Crystal record: Sc2AlInTe6 (Cm)

This crystal was modelled from ScInSe3 (Cmc21) by replacing 50% of the In by Al in an ordered pattern, then replacing Se by Te.

How was it computed?
Structure relaxed by rev-vdW-DF2 in the program VASP. Also run on that structure: r2SCAN+D3(BJ) (VASP) and MS1 (VASP).

Computing times, on virtual CPUs of a shared AMD EPYC server
Method | k-points | One run
rev-vdW-DF2 (VASP) | 8×5×8 | 3.6 min on 8 CPUs
r2SCAN+D3(BJ) (VASP) | 8×5×8 | 9.3 min on 4 CPUs
MS1 (VASP) | 8×5×8 | 9 min on 4 CPUs
One run is the wall time to compute the 10-atom cell from scratch, at fixed geometry with those k-points, plus any analysis of its bands, orbitals and charges, which differs between methods.

A machine-learned potential finds that this structure, once disturbed, distorts and gains at least 10 meV per atom. MS1 is a meta-GGA “made simple”, with one fitted parameter. The density of states is a broadened average over interpolated bands, and can be 20% or more from the value at the Fermi level itself.

What does the calculation predict?
Property | Method and value
Formation energy (eV/atom) | rev-vdW-DF2 gives −0.730
Volume per atom (Å³) | rev-vdW-DF2 gives 30.32
Density of states at E_F (states/eV per atom) | rev-vdW-DF2 gives 0.15, r2SCAN+D3(BJ) gives 0.07, MS1 gives 0.08

It has no band gap in rev-vdW-DF2, and the states at the Fermi level are mainly Te p and Sc d.

Where are the atoms?
{"space_group": "Cm (No. 8)", "abc_angstrom": [20.253, 4.083, 7.392], "angles": [90, 97.31, 90], "sites": [["Sc", "2a", 0.832, 0, 0.5254], ["Sc", "2a", 0.1644, 0, 0.9715], ["Te", "2a", 0.9203, 0, 0.863], ["Te", "2a", 0.0846, 0, 0.2766], ["Te", "2a", 0.752, 0, 0.1624], ["Te", "2a", 0.2407, 0, 0.6513], ["Te", "2a", 0.5812, 0, 0.7842], ["Te", "2a", 0.4211, 0, 0.4249], ["Al", "2a", 0.6411, 0, 0.4831], ["In", "2a", 0.3626, 0, 0.0582]]}